Relaxed structures from a DFT study of interstitial Ta in InSb (F-43m)

They can include metastable forms and reference structures, such as a clean host or a free molecule. Learned potentials proposed many of the starting structures, and made any amorphous part.

A periodic cell (In27Sb27Ta, charge +2, net moment 3 μB), relaxed in r2SCAN+rVV10:
55
Lattice="9.7811 0 -9.7811 0 9.7811 -9.7811 9.7811 9.7811 0" pbc="T T T"
Sb 11.388 11.432 -18.06
Sb 14.681 14.68 -17.96
Sb 17.901 17.929 -17.974
In 9.885 13.045 -16.307
In 19.446 16.336 -16.251
In 16.298 19.526 -16.323
Sb 11.481 8.143 -14.791
Sb 8.128 11.462 -14.774
Sb 14.698 11.429 -14.722
Sb 11.429 14.743 -14.702
Sb 17.9 14.633 -14.64
Sb 14.719 17.902 -14.639
In 10.018 10.022 -13.28
In 3.293 9.76 -13.054
In 13.099 13.116 -13.115
In 6.59 6.511 -13
Sb 8.383 8.242 -11.591
Sb 11.478 4.858 -11.472
Sb 14.678 8.15 -11.456
Sb 17.887 11.438 -11.487
Sb 8.118 14.672 -11.46
Sb 11.27 17.995 -11.527
Sb 4.941 11.352 -11.429
Sb 11.5 11.499 -11.412
Sb 14.545 14.803 -11.21
Ta 6.711 6.622 -9.884
In 9.942 6.571 -9.883
In 9.673 12.974 -9.853
In 6.576 9.69 -9.836
In 13.066 9.773 -9.825
In 19.47 9.807 -9.829
In 3.334 13.032 -9.827
In 16.235 12.966 -9.83
In 12.531 16.229 -9.768
Sb 4.695 7.981 -8.341
Sb 8.126 4.912 -8.229
Sb 11.448 8.183 -8.155
Sb 8.105 11.343 -8.183
Sb 14.648 11.396 -8.141
Sb 11.16 14.543 -8.052
In 3.27 9.882 -6.619
In 6.531 13.05 -6.576
In 6.395 6.604 -6.532
In 13.093 6.552 -6.547
In 9.803 9.809 -6.548
In 13.011 13.044 -6.548
Sb 8.118 8.177 -4.985
Sb 4.883 4.862 -4.935
Sb 11.441 11.388 -4.893
In 6.516 3.249 -3.289
In 3.286 6.536 -3.314
In 9.691 6.516 -3.344
In 6.502 9.768 -3.314
In 9.812 13.031 -3.284
In 6.506 6.516 -0.041

A periodic cell (In27Sb27Ta, charge +2, net moment 1 μB), relaxed in r2SCAN+rVV10 with forces of up to 0.13 eV/Å left:
55
Lattice="9.7811 0 -9.7811 0 9.7811 -9.7811 9.7811 9.7811 0" pbc="T T T"
In 9.798 9.763 -19.504
In 13.012 12.998 -19.542
In 16.284 16.274 -19.483
Sb 11.399 11.402 -17.891
Sb 14.637 14.627 -17.926
Sb 17.971 17.85 -17.789
In 16.29 13.078 -16.276
In 13.087 16.282 -16.281
Ta 8.051 7.946 -14.683
Sb 11.44 8.111 -14.673
Sb 14.692 11.374 -14.662
Sb 17.859 14.886 -14.661
Sb 8.152 11.594 -14.64
Sb 11.42 14.709 -14.63
Sb 14.804 17.841 -14.599
In 9.74 3.326 -13.051
In 9.7 9.791 -13.135
In 12.923 12.897 -13.111
In 3.296 9.755 -13.006
In 16.298 9.759 -13.003
In 16.032 16.149 -12.688
Sb 11.409 4.852 -11.387
Sb 8.072 8.081 -11.435
Sb 14.692 8.106 -11.388
Sb 11.342 11.278 -11.412
Sb 4.877 11.413 -11.393
Sb 17.955 11.377 -11.404
Sb 8.155 14.705 -11.367
Sb 11.426 17.9 -11.37
Sb 14.504 14.374 -11.274
In 9.783 6.486 -9.792
In 12.993 9.651 -9.783
In 6.471 9.773 -9.774
In 9.67 12.922 -9.825
In 6.58 3.143 -9.694
In 12.999 16.227 -9.745
Sb 8.112 4.91 -8.156
Sb 4.866 8.09 -8.17
Sb 14.612 11.314 -8.158
Sb 11.457 14.419 -8.209
Sb 11.383 8.092 -8.103
Sb 8.108 11.363 -8.099
In 0.288 6.429 -6.655
In 9.829 3.357 -6.561
In 3.286 9.774 -6.551
In 6.564 0.169 -6.479
In 6.517 6.538 -6.498
In 9.778 9.756 -6.497
In 3.295 3.155 -6.417
Sb 4.872 4.901 -4.901
Sb 8.141 8.146 -4.865
Sb 11.377 11.368 -4.834
In 6.451 3.345 -3.177
In 3.263 6.468 -3.207
In 9.772 6.541 -3.23

A periodic cell (In64Sb64Ta, charge +3), relaxed in r2SCAN+rVV10:
129
Lattice="-13.0415 0 13.0415 0 13.0415 13.0415 -13.0415 13.0415 0" pbc="T T T"
In -3.279 3.286 0.011
In -0.107 0.157 0.111
In -6.472 6.52 0.055
In -9.789 9.81 0.145
In -6.51 3.286 3.242
In -3.261 0.028 3.26
In -0.014 3.287 3.277
In -9.771 6.507 3.29
In -3.263 6.504 3.258
In -13.037 9.79 3.283
In -6.51 9.763 3.296
In -9.787 13.035 3.291
Sb -4.895 4.895 4.894
Sb -8.156 8.15 4.902
Sb -11.41 11.409 4.905
Sb -14.668 14.677 4.895
In -6.415 0.157 6.407
In -9.782 3.295 6.525
In -3.244 3.286 6.507
In -13.04 6.534 6.523
In -6.524 6.521 6.521
In -0.058 6.515 6.458
In -16.28 9.79 6.524
In -9.78 9.78 6.533
In -3.297 9.764 6.51
In -13.046 13.04 6.519
In -6.526 13.033 6.53
In -9.797 16.258 6.507
Sb -8.156 4.906 8.155
Sb -4.904 8.149 8.155
Sb -11.414 8.156 8.151
Sb -14.662 11.409 8.153
Sb -8.15 11.408 8.152
Sb -17.907 14.703 8.193
Sb -11.411 14.652 8.153
Sb -14.657 17.945 8.173
In -9.785 0.082 9.775
In -13.036 3.293 9.781
In -6.529 3.293 9.782
In -16.274 6.505 9.792
In -9.782 6.539 9.781
In -3.293 6.507 9.771
In -19.415 9.807 9.772
In -13.033 9.78 9.782
In -6.531 9.78 9.782
In -0.144 9.806 9.788
In -16.276 13.035 9.777
In -9.781 13.024 9.782
In -3.285 13.034 9.79
In -13.058 16.258 9.765
In -6.502 16.259 9.799
In -9.783 19.331 9.782
Sb -11.408 4.906 11.407
Sb -14.663 8.15 11.406
Sb -8.15 8.155 11.413
Sb -11.412 11.408 11.411
Sb -4.902 11.408 11.411
Sb -21.18 14.678 11.424
Sb -14.675 14.665 11.424
Sb -8.152 14.653 11.41
Sb -17.935 17.933 11.429
Sb -14.694 21.162 11.429
Sb -17.906 11.436 11.453
Sb -11.452 17.869 11.453
In -9.78 3.294 13.033
In -13.043 6.521 13.038
In -6.522 6.535 13.041
In -9.782 9.779 13.031
In -3.281 9.79 13.039
In -13.035 13.033 13.035
In -6.517 13.041 13.044
In -16.297 16.304 13.042
In -16.27 9.764 13.052
In -19.547 13.066 13.06
In -9.765 16.259 13.058
In -13.049 19.55 13.051
Sb -14.669 4.895 14.667
Sb -11.408 8.149 14.658
Sb -17.912 8.177 14.693
Sb -21.152 11.436 14.703
Sb -14.669 11.425 14.666
Sb -8.153 11.408 14.658
Sb -24.408 14.705 14.7
Sb -17.919 14.685 14.686
Sb -11.425 14.665 14.675
Sb -4.895 14.678 14.668
Sb -21.174 17.933 14.668
Sb -14.675 17.935 14.679
Sb -8.173 17.943 14.658
Sb -17.927 21.193 14.676
Sb -11.426 21.164 14.694
Sb -14.673 24.434 14.675
In -9.792 6.506 16.268
In -13.055 9.763 16.264
In -6.524 9.791 16.278
In -16.302 13.032 16.303
In -9.775 13.036 16.273
In -19.562 16.304 16.308
In -13.04 16.303 16.3
In -16.301 19.567 16.305
Sb -14.696 8.178 17.909
Sb -17.938 11.424 17.938
Sb -11.454 11.437 17.899
Sb -21.179 14.664 17.931
Sb -14.685 14.684 17.92
Sb -8.194 14.706 17.904
Sb -24.429 17.942 17.945
Sb -17.927 17.935 17.931
Sb -11.429 17.935 17.935
Sb -21.176 21.162 17.908
Sb -14.673 21.193 17.93
Sb -17.929 24.433 17.93
In -9.775 9.809 19.414
In -13.06 13.063 19.545
In -16.305 16.303 19.565
In -19.556 19.55 19.556
Sb -14.701 11.435 21.152
Sb -17.926 14.663 21.183
Sb -11.43 14.683 21.173
Sb -21.152 17.869 21.155
Sb -14.668 17.934 21.176
Sb -17.909 21.161 21.176
Sb -21.173 24.405 21.185
Sb -24.374 21.188 21.272
Ta -22.823 22.848 22.822
Sb -14.696 14.704 24.413
Sb -17.948 17.946 24.434
Sb -21.272 21.198 24.369
Sb -24.462 24.407 24.469

A periodic cell (In64Sb64Ta, charge +4, net moment 1 μB), relaxed in r2SCAN+rVV10:
129
Lattice="-13.0415 0 13.0415 0 13.0415 13.0415 -13.0415 13.0415 0" pbc="T T T"
In -3.277 3.285 0.018
In -0.145 0.169 0.144
In -6.449 6.486 0.075
In -9.794 9.813 0.172
In -6.503 3.285 3.244
In -3.262 0.033 3.259
In -0.023 3.285 3.273
In -9.768 6.514 3.295
In -3.263 6.501 3.259
In -13.035 9.791 3.293
In -6.514 9.767 3.301
In -9.79 13.038 3.3
Sb -4.899 4.901 4.896
Sb -8.156 8.154 4.903
Sb -11.411 11.411 4.907
Sb -14.668 14.675 4.895
In -6.38 0.169 6.373
In -0.082 6.48 6.435
In -9.777 3.302 6.522
In -3.247 3.286 6.498
In -13.038 6.535 6.524
In -6.527 6.525 6.523
In -16.27 9.79 6.527
In -9.783 9.781 6.533
In -3.306 9.767 6.512
In -13.046 13.04 6.519
In -6.532 13.036 6.532
In -9.798 16.259 6.515
Sb -11.414 8.155 8.149
Sb -8.156 4.908 8.154
Sb -4.907 8.154 8.154
Sb -14.658 11.409 8.153
Sb -8.154 11.411 8.151
Sb -17.907 14.698 8.197
Sb -11.412 14.651 8.152
Sb -14.664 17.94 8.183
In -9.785 0.145 9.775
In -13.039 3.3 9.785
In -6.527 3.301 9.776
In -16.268 6.514 9.793
In -9.783 6.539 9.78
In -3.299 6.516 9.767
In -19.392 9.81 9.768
In -13.03 9.78 9.78
In -6.537 9.781 9.78
In -0.172 9.809 9.787
In -16.266 13.036 9.774
In -9.784 13.024 9.78
In -3.299 13.036 9.789
In -13.049 16.259 9.764
In -6.515 16.259 9.797
In -9.784 19.367 9.781
Sb -11.409 4.908 11.406
Sb -14.66 8.154 11.406
Sb -8.152 8.154 11.411
Sb -11.413 11.41 11.41
Sb -4.908 11.409 11.408
Sb -21.167 14.694 11.439
Sb -14.674 14.673 11.424
Sb -8.155 14.652 11.408
Sb -17.934 17.937 11.425
Sb -11.447 17.882 11.447
Sb -14.7 21.16 11.435
Sb -17.897 11.445 11.456
In -9.788 3.302 13.036
In -13.041 6.524 13.035
In -6.527 6.535 13.035
In -16.263 9.766 13.048
In -9.783 9.781 13.026
In -3.296 9.791 13.034
In -13.033 13.035 13.03
In -6.521 13.041 13.042
In -16.298 16.31 13.039
In -9.765 16.259 13.048
In -13.05 19.549 13.05
In -19.54 13.069 13.065
Sb -14.668 4.901 14.664
Sb -17.914 8.188 14.69
Sb -11.41 8.154 14.655
Sb -21.149 11.447 14.709
Sb -14.671 11.431 14.667
Sb -8.155 11.409 14.654
Sb -24.407 14.699 14.698
Sb -17.919 14.695 14.686
Sb -11.425 14.672 14.671
Sb -4.897 14.675 14.665
Sb -21.179 17.937 14.669
Sb -14.677 17.938 14.676
Sb -8.182 17.938 14.663
Sb -17.931 21.188 14.673
Sb -11.435 21.16 14.7
Sb -14.683 24.415 14.681
In -9.796 6.516 16.262
In -13.053 9.767 16.256
In -6.528 9.792 16.266
In -16.304 13.04 16.301
In -9.774 13.038 16.262
In -19.567 16.31 16.306
In -13.04 16.309 16.296
In -16.304 19.569 16.302
Sb -14.694 8.19 17.91
Sb -17.938 11.431 17.935
Sb -11.46 11.447 17.891
Sb -21.181 14.673 17.932
Sb -14.689 14.694 17.917
Sb -8.198 14.7 17.903
Sb -24.42 17.937 17.938
Sb -17.931 17.939 17.928
Sb -11.428 17.938 17.932
Sb -21.171 21.162 17.902
Sb -14.674 21.19 17.929
Sb -17.922 24.416 17.921
In -9.777 9.812 19.387
In -13.068 13.068 19.537
In -16.31 16.31 19.564
In -19.558 19.55 19.554
Sb -14.711 11.445 21.146
Sb -17.932 14.672 21.18
Sb -11.444 14.697 21.158
Sb -21.159 17.883 21.159
Sb -14.672 17.937 21.177
Sb -24.404 21.21 21.24
Sb -17.904 21.158 21.167
Sb -21.203 24.416 21.208
Ta -22.827 22.842 22.818
Sb -14.699 14.699 24.406
Sb -17.943 17.94 24.422
Sb -21.243 21.22 24.403
Sb -24.437 24.418 24.441

A periodic cell (In64Sb64Ta, charge +3), relaxed in r2SCAN+rVV10:
129
Lattice="-13.0415 0 13.0415 0 13.0415 13.0415 -13.0415 13.0415 0" pbc="T T T"
In -3.269 3.271 0.013
In -0.082 0.113 0.083
In -6.444 6.454 0.075
In -9.787 9.788 0.155
In -3.26 0.019 3.26
In -6.509 3.27 3.251
In -0.012 3.27 3.267
In -9.772 6.513 3.294
In -3.262 6.503 3.26
In -13.043 9.797 3.285
In -6.519 9.772 3.297
In -9.787 13.041 3.294
Sb -4.895 4.895 4.893
Sb -8.157 8.154 4.904
Sb -11.408 11.409 4.905
Sb -14.666 14.673 4.895
In -6.431 0.119 6.43
In -0.078 6.453 6.44
In -9.778 3.295 6.523
In -3.253 3.27 6.507
In -13.041 6.538 6.523
In -6.522 6.524 6.52
In -16.279 9.796 6.521
In -9.781 9.783 6.537
In -3.297 9.772 6.519
In -13.043 13.043 6.52
In -6.529 13.041 6.532
In -9.795 16.268 6.52
Sb -8.155 4.908 8.154
Sb -11.414 8.156 8.152
Sb -4.905 8.152 8.155
Sb -14.658 11.409 8.154
Sb -8.15 11.41 8.152
Sb -17.913 14.692 8.188
Sb -11.408 14.652 8.155
Sb -14.671 17.93 8.178
In -9.781 0.119 9.78
In -13.042 3.293 9.786
In -6.524 3.294 9.777
In -16.272 6.513 9.791
In -9.783 6.541 9.783
In -3.292 6.512 9.771
In -19.412 9.787 9.775
In -13.031 9.783 9.782
In -6.535 9.781 9.782
In -0.153 9.784 9.785
In -16.273 13.038 9.777
In -9.782 13.023 9.782
In -3.29 13.039 9.789
In -13.044 16.268 9.768
In -6.519 16.268 9.796
In -9.783 19.396 9.78
Sb -11.409 4.907 11.408
Sb -14.66 8.153 11.406
Sb -8.149 8.152 11.414
Sb -17.905 11.437 11.446
Sb -11.412 11.409 11.412
Sb -4.904 11.408 11.409
Sb -21.17 14.69 11.434
Sb -14.67 14.671 11.419
Sb -8.155 14.652 11.407
Sb -17.934 17.933 11.427
Sb -11.442 17.895 11.442
Sb -14.702 21.161 11.438
In -9.786 3.294 13.042
In -13.044 6.524 13.041
In -6.519 6.536 13.042
In -16.267 9.771 13.046
In -9.782 9.782 13.028
In -3.283 9.797 13.045
In -13.033 13.041 13.032
In -6.52 13.042 13.042
In -16.297 16.304 13.04
In -9.768 16.268 13.044
In -19.546 13.064 13.06
In -13.052 19.551 13.053
Sb -14.669 4.895 14.669
Sb -17.923 8.184 14.682
Sb -11.407 8.153 14.657
Sb -21.16 11.439 14.702
Sb -14.667 11.425 14.665
Sb -8.154 11.408 14.658
Sb -24.416 14.692 14.692
Sb -17.92 14.684 14.685
Sb -11.421 14.67 14.668
Sb -4.896 14.672 14.666
Sb -21.173 17.935 14.669
Sb -14.677 17.928 14.678
Sb -8.18 17.931 14.671
Sb -17.926 21.189 14.677
Sb -11.438 21.162 14.702
Sb -14.674 24.439 14.676
In -9.792 6.512 16.269
In -13.046 9.772 16.264
In -6.518 9.796 16.277
In -16.304 13.033 16.302
In -9.777 13.038 16.27
In -19.564 16.304 16.309
In -13.039 16.304 16.298
In -16.3 19.566 16.306
Sb -14.683 8.185 17.92
Sb -17.938 11.424 17.938
Sb -11.446 11.437 17.903
Sb -21.182 14.672 17.937
Sb -14.686 14.683 17.918
Sb -8.19 14.693 17.912
Sb -24.425 17.929 17.932
Sb -17.925 17.928 17.928
Sb -11.429 17.935 17.935
Sb -21.166 21.16 17.899
Sb -14.674 21.193 17.93
Sb -17.928 24.438 17.928
In -9.777 9.785 19.41
In -13.061 13.064 19.544
In -16.307 16.303 19.567
In -19.553 19.55 19.552
Sb -14.7 11.437 21.16
Sb -17.933 14.67 21.185
Sb -11.434 14.69 21.17
Sb -21.162 17.894 21.162
Sb -14.669 17.936 21.176
Sb -24.414 21.234 21.232
Sb -17.903 21.161 21.165
Sb -21.216 24.418 21.212
Ta -22.824 22.836 22.823
Sb -14.691 14.693 24.419
Sb -17.933 17.93 24.425
Sb -21.235 21.235 24.415
Sb -24.43 24.412 24.429

A periodic cell (In64Sb64Ta, charge +2, net moment 3 μB), relaxed in r2SCAN+rVV10:
129
Lattice="-13.0415 0 13.0415 0 13.0415 13.0415 -13.0415 13.0415 0" pbc="T T T"
In -13.043 13.037 0.01
In -6.483 3.231 3.288
In -9.807 6.549 3.286
In -13.041 9.788 3.258
In -16.291 13.036 3.26
In -9.8 13.065 3.279
In -13.025 16.291 3.277
Sb -4.887 4.906 4.891
Sb -8.142 8.155 4.888
Sb -11.411 11.409 4.89
Sb -14.677 14.676 4.889
In -6.483 0.027 6.491
In -9.774 3.262 6.527
In -3.253 3.268 6.523
In -13.016 6.548 6.494
In -6.522 6.525 6.527
In -16.279 9.795 6.54
In -9.781 9.788 6.522
In -3.266 9.778 6.528
In -6.531 13.037 6.523
In -13.022 13.067 6.502
In -9.794 16.293 6.506
In -13.045 19.557 6.525
Sb -14.655 11.438 8.131
Sb -8.153 4.896 8.152
Sb -4.892 8.15 8.155
Sb -11.415 8.155 8.16
Sb -8.151 11.406 8.151
Sb -17.929 14.677 8.161
Sb -11.408 14.676 8.156
Sb -14.674 17.936 8.154
In -9.804 0.022 9.815
In -13.011 3.227 9.819
In -6.522 3.272 9.782
In -9.779 6.527 9.784
In -3.262 6.522 9.782
In -13.068 9.797 9.76
In -6.521 9.78 9.781
In -16.288 13.031 9.766
In -9.781 13.036 9.772
In -3.262 13.032 9.785
In -13.042 16.309 9.773
In -13.046 22.819 9.787
Sb -11.416 4.907 11.416
Ta -17.925 8.149 11.414
Sb -14.743 8.154 11.405
Sb -8.148 8.151 11.409
Sb -17.934 11.36 11.411
Sb -11.414 11.395 11.402
Sb -4.891 11.405 11.412
Sb -21.184 14.677 11.414
Sb -14.682 14.676 11.406
Sb -8.14 14.667 11.405
Sb -17.933 17.936 11.41
Sb -11.409 17.947 11.406
Sb -14.675 21.192 11.412
In -9.782 3.269 13.048
In -6.521 6.523 13.04
In -9.777 9.778 13.036
In -3.26 9.78 13.042
In -6.519 13.031 13.04
In -13.018 13.065 13.004
In -16.305 16.312 13.038
In -9.811 16.271 13.004
In -13.046 19.567 13.039
In -16.288 3.276 13.059
In -13.071 6.513 13.051
In -22.801 9.797 13.06
In -19.579 13.032 13.056
In -16.194 9.903 13.155
In -6.641 19.449 13.153
Sb -17.936 8.152 14.605
Sb -14.657 4.877 14.688
Sb -11.413 8.144 14.656
Sb -21.209 11.436 14.689
Sb -8.149 11.404 14.669
Sb -24.454 14.676 14.666
Sb -17.936 14.676 14.661
Sb -11.412 14.666 14.678
Sb -4.885 14.666 14.661
Sb -8.229 17.845 14.748
Sb -21.19 17.936 14.669
Sb -14.671 17.935 14.667
Sb -17.931 21.191 14.668
Sb -11.408 21.196 14.662
Sb -14.672 24.448 14.671
Sb -14.591 11.486 14.753
In -16.293 6.509 16.279
In -13.014 9.742 16.331
In -19.582 9.796 16.28
In -6.516 9.777 16.296
In -9.775 13.031 16.295
In -16.339 13.065 16.327
In -19.57 16.309 16.3
In -13.049 16.304 16.293
In -22.82 19.557 16.298
In -16.302 19.564 16.294
Sb -14.687 8.144 17.932
Sb -17.94 11.396 17.931
Sb -11.412 11.418 17.933
Sb -21.186 14.675 17.933
Sb -14.664 14.667 17.93
Sb -8.158 14.668 17.93
Sb -24.452 17.941 17.933
Sb -17.936 17.947 17.932
Sb -11.411 17.919 17.931
Sb -21.177 21.186 17.932
Sb -14.679 21.194 17.93
Sb -17.923 24.437 17.933
In -9.808 9.744 19.535
In -16.34 16.269 19.532
In -13.05 13.032 19.57
In -19.57 19.555 19.586
Sb -14.591 17.84 21.112
Sb -21.268 24.529 21.108
Sb -14.673 11.405 21.196
Sb -17.938 14.667 21.204
Sb -11.409 14.666 21.184
Sb -21.202 17.92 21.178
Sb -24.451 21.186 21.207
Sb -17.923 21.195 21.258
In -16.188 19.436 22.708
In -19.667 22.942 22.707
In -19.575 16.318 22.81
In -22.796 19.552 22.813
Sb -14.684 14.668 24.46
Sb -17.932 17.992 24.456
Sb -21.125 21.201 24.452
Sb -24.451 24.44 24.46

A periodic cell (In27Sb27Ta, charge +2, net moment 3 μB), relaxed in r2SCAN+rVV10:
55
Lattice="9.7811 0 -9.7811 0 9.7811 -9.7811 9.7811 9.7811 0" pbc="T T T"
Sb 11.364 11.4 -17.955
Sb 14.686 14.594 -17.953
Sb 17.909 17.904 -17.94
In 13.119 16.227 -16.284
In 19.497 16.276 -16.291
In 16.292 19.524 -16.313
In 12.9 9.818 -16.217
Sb 8.115 11.376 -14.679
Sb 17.889 14.598 -14.689
Sb 11.288 14.734 -14.741
Sb 14.681 17.905 -14.67
Sb 11.343 8.108 -14.648
Sb 14.48 11.508 -14.536
In 16.278 16.251 -13.064
In 13.002 6.499 -13.045
In 3.326 9.749 -13.005
In 9.713 9.753 -13.034
In 6.508 12.996 -13.044
In 12.75 13.239 -12.873
Sb 14.689 8.111 -11.481
Sb 17.889 11.369 -11.474
Sb 11.38 4.862 -11.425
Sb 8.123 8.081 -11.409
Sb 4.897 11.407 -11.363
Sb 8.086 14.661 -11.417
Sb 14.652 14.671 -11.385
Sb 11.356 17.972 -11.445
Sb 11.299 11.366 -11.348
In 13.121 9.796 -9.869
In 12.891 16.249 -9.851
In 13.001 3.247 -9.782
In 9.784 6.501 -9.781
In 16.272 6.512 -9.775
In 6.602 9.816 -9.815
In 19.5 9.775 -9.787
In 16.274 12.983 -9.809
In 9.723 13.1 -9.739
Sb 11.611 8.026 -8.28
Sb 8.138 4.849 -8.207
Sb 4.871 8.102 -8.155
Sb 14.676 11.381 -8.155
Sb 11.392 14.651 -8.085
Sb 8.278 11.224 -8.004
In 10.242 9.72 -6.563
In 9.725 3.217 -6.534
In 3.328 3.269 -6.525
In 6.561 6.421 -6.509
Ta 6.258 9.806 -6.504
In 6.457 12.969 -6.516
Sb 8.236 8.269 -5.131
Sb 4.903 4.897 -4.861
Sb 11.535 11.465 -4.811
In 6.456 9.764 -3.329
In 9.755 13.016 -3.266
In 9.687 6.558 -3.248

A periodic cell (In27Sb27Ta, charge +2, net moment 3 μB), relaxed in r2SCAN+rVV10 with forces of up to 0.11 eV/Å left:
55
Lattice="9.7811 0 -9.7811 0 9.7811 -9.7811 9.7811 9.7811 0" pbc="T T T"
Sb 17.839 18.097 -18.028
Sb 11.435 11.38 -17.942
Sb 14.544 14.647 -17.942
Ta 16.466 16.039 -16.522
Sb 11.295 8.053 -14.754
Sb 14.93 17.825 -14.781
Sb 14.605 11.323 -14.7
Sb 8.231 11.471 -14.655
Sb 11.416 14.659 -14.663
Sb 17.783 14.524 -14.502
In 9.797 9.743 -13.081
In 13.054 13.011 -13.072
In 13.123 19.493 -13.077
In 6.534 6.463 -12.798
Sb 14.618 8.121 -11.475
Sb 4.988 11.333 -11.474
Sb 11.411 11.386 -11.464
Sb 17.908 11.369 -11.47
Sb 11.462 17.837 -11.488
Sb 11.427 4.875 -11.45
Sb 8.227 8.159 -11.363
Sb 8.141 14.652 -11.41
Sb 14.583 14.623 -11.349
In 9.808 6.455 -9.766
In 6.537 9.726 -9.752
In 13.033 9.76 -9.833
In 9.785 13.002 -9.828
In 16.326 13.027 -9.819
In 12.999 16.275 -9.719
Sb 8.147 4.859 -8.173
Sb 4.887 8.109 -8.153
Sb 11.404 8.16 -8.187
Sb 8.157 11.398 -8.176
Sb 14.598 11.465 -8.238
Sb 11.33 14.646 -8.154
In 6.537 0.257 -6.574
In 9.824 3.284 -6.57
In 13.009 13.055 -6.556
In 9.635 16.228 -6.612
In 6.511 6.472 -6.541
In 12.957 6.602 -6.455
In 3.208 9.679 -6.538
In 9.742 9.74 -6.542
In 6.478 12.91 -6.534
Sb 11.481 11.299 -4.967
Sb 4.873 4.858 -4.925
Sb 8.128 8.108 -4.925
In 6.533 3.281 -3.299
In 3.227 6.501 -3.349
In 9.738 6.491 -3.29
In 6.503 9.729 -3.306
In 9.919 12.894 -3.254
In 0.133 0.041 -0.152
In 3.232 3.108 -0.162
In 6.514 6.539 -0.09

A periodic cell (In27Sb27Ta, charge +4, net moment 1 μB), relaxed in HSE06:
55
Lattice="9.7811 0 -9.7811 0 9.7811 -9.7811 9.7811 9.7811 0" pbc="T T T"
Sb 14.692 14.64 -17.952
Sb 11.484 11.421 -17.911
Sb 17.932 17.867 -17.934
In 16.297 13.046 -16.296
Sb 11.421 8.123 -14.661
Sb 14.704 11.37 -14.705
Sb 17.947 14.643 -14.693
Sb 14.652 17.872 -14.666
Sb 8.175 11.423 -14.6
Sb 11.474 14.683 -14.61
In 9.806 9.736 -13.053
In 6.678 6.543 -13.041
In 13.044 12.838 -13.036
Ta 13.044 16.307 -13.04
Sb 17.911 11.416 -11.481
Sb 14.611 14.673 -11.474
Sb 11.42 4.887 -11.424
Sb 14.659 8.122 -11.426
Sb 8.169 8.186 -11.365
Sb 4.922 11.416 -11.381
Sb 11.376 11.368 -11.377
Sb 8.134 14.638 -11.389
Sb 11.417 17.873 -11.434
In 9.81 6.502 -9.815
In 13.056 9.736 -9.808
In 6.549 9.814 -9.754
In 9.788 13.045 -9.781
In 6.621 3.19 -9.675
In 9.658 0.159 -9.647
In 3.264 6.549 -9.622
Sb 11.363 8.184 -8.176
Sb 14.601 11.415 -8.169
Sb 8.155 4.961 -8.147
Sb 4.939 8.19 -8.129
Sb 8.155 11.454 -8.145
Sb 11.394 14.646 -8.137
In 13.044 6.544 -6.69
In 6.656 0.16 -6.646
In 9.698 3.198 -6.61
In 3.264 3.279 -6.493
In 0.024 6.52 -6.497
In 6.491 6.504 -6.491
In 3.247 9.737 -6.493
In 9.763 9.807 -6.54
Sb 4.881 4.888 -4.882
Sb 8.131 8.183 -4.937
Sb 11.384 11.417 -4.919
In 3.265 0.13 -3.259
In 0.026 3.277 -3.256
In 6.492 3.278 -3.265
In 3.26 6.502 -3.262
In 9.617 6.539 -3.257
In 6.496 9.736 -3.249
In 3.257 3.277 -0.031
In 6.498 6.522 -0.025

A periodic cell (In27Sb27Ta, charge +3), relaxed in HSE06:
55
Lattice="9.7811 0 -9.7811 0 9.7811 -9.7811 9.7811 9.7811 0" pbc="T T T"
Sb 14.69 14.641 -17.955
Sb 11.463 11.438 -17.908
Sb 17.932 17.906 -17.933
In 9.792 6.529 -16.292
In 16.298 13.047 -16.294
Sb 11.415 8.132 -14.667
Sb 14.708 11.356 -14.707
Sb 17.947 14.649 -14.688
Sb 14.673 17.861 -14.694
Sb 8.177 11.439 -14.626
Sb 11.51 14.68 -14.571
In 9.784 9.746 -13.062
In 6.652 6.541 -13.045
In 13.044 12.812 -13.036
Ta 13.044 16.322 -13.041
Sb 17.911 11.433 -11.454
Sb 14.581 14.662 -11.509
Sb 11.418 4.891 -11.423
Sb 14.666 8.13 -11.419
Sb 8.161 8.176 -11.373
Sb 4.91 11.405 -11.395
Sb 11.372 11.356 -11.374
Sb 8.132 14.642 -11.392
Sb 11.388 17.865 -11.416
In 9.797 6.499 -9.804
In 16.293 6.531 -9.793
In 13.063 9.746 -9.787
In 6.54 9.808 -9.76
In 9.788 13.046 -9.78
In 9.694 0.15 -9.677
In 6.584 3.243 -9.709
In 3.259 6.545 -9.652
Sb 11.371 8.171 -8.169
Sb 14.623 11.431 -8.17
Sb 8.156 4.939 -8.146
Sb 4.93 8.177 -8.136
Sb 8.156 11.443 -8.143
Sb 11.398 14.652 -8.138
In 13.049 6.535 -6.671
In 6.623 0.15 -6.613
In 9.738 3.252 -6.572
In 3.265 3.272 -6.497
In 6.501 6.499 -6.501
In 3.24 9.746 -6.514
In 9.771 9.798 -6.53
Sb 4.88 4.891 -4.882
Sb 8.137 8.171 -4.928
Sb 11.396 11.409 -4.905
In 3.265 0.078 -3.262
In 0.021 3.269 -3.253
In 6.496 3.268 -3.268
In 3.26 6.515 -3.261
In 9.639 6.532 -3.253
In 6.519 9.746 -3.238
In 3.254 3.268 -0.031
